Relaxed structures: In7As6Sb

In In7As6Sb, every In atom was replaced by Al or Ga. Each began in the structure of In7As6Sb, and the atoms and the lattice relaxed within its symmetry.

In7As6Sb (R3m), relaxed in r2SCAN:
{"group": "R3m", "cell": {"a": 4.366, "c": 74.884}, "sites": [["As", "3a", 0, 0, 0.0004], ["As", "3a", 0, 0, 0.1408], ["As", "3a", 0, 0, 0.2869], ["As", "3a", 0, 0, 0.4273], ["As", "3a", 0, 0, 0.5734], ["As", "3a", 0, 0, 0.7138], ["In", "3a", 0, 0, 0.0357], ["In", "3a", 0, 0, 0.1759], ["In", "3a", 0, 0, 0.3223], ["In", "3a", 0, 0, 0.4626], ["In", "3a", 0, 0, 0.6088], ["In", "3a", 0, 0, 0.7492], ["In", "3a", 0, 0, 0.8953], ["Sb", "3a", 0, 0, 0.8575]]}

Al7As6Sb (R3m), relaxed in r2SCAN:
{"group": "R3m", "cell": {"a": 4.064, "c": 69.777}, "sites": [["Al", "3a", 0, 0, 0.0357], ["Al", "3a", 0, 0, 0.1757], ["Al", "3a", 0, 0, 0.3223], ["Al", "3a", 0, 0, 0.4625], ["Al", "3a", 0, 0, 0.609], ["Al", "3a", 0, 0, 0.7491], ["Al", "3a", 0, 0, 0.8956], ["As", "3a", 0, 0, 0.0004], ["As", "3a", 0, 0, 0.1405], ["As", "3a", 0, 0, 0.2871], ["As", "3a", 0, 0, 0.4272], ["As", "3a", 0, 0, 0.5737], ["As", "3a", 0, 0, 0.7138], ["Sb", "3a", 0, 0, 0.8576]]}

Ga7As6Sb (R3m), held on the lattice of In7As6Sb, relaxed in r2SCAN:
{"group": "R3m", "cell": {"a": 4.367, "c": 74.885}, "sites": [["As", "3a", 0, 0, 0.0006], ["As", "3a", 0, 0, 0.1409], ["As", "3a", 0, 0, 0.2871], ["As", "3a", 0, 0, 0.4274], ["As", "3a", 0, 0, 0.5736], ["As", "3a", 0, 0, 0.714], ["Ga", "3a", 0, 0, 0.0358], ["Ga", "3a", 0, 0, 0.1758], ["Ga", "3a", 0, 0, 0.3224], ["Ga", "3a", 0, 0, 0.4625], ["Ga", "3a", 0, 0, 0.6089], ["Ga", "3a", 0, 0, 0.7491], ["Ga", "3a", 0, 0, 0.8953], ["Sb", "3a", 0, 0, 0.8565]]}
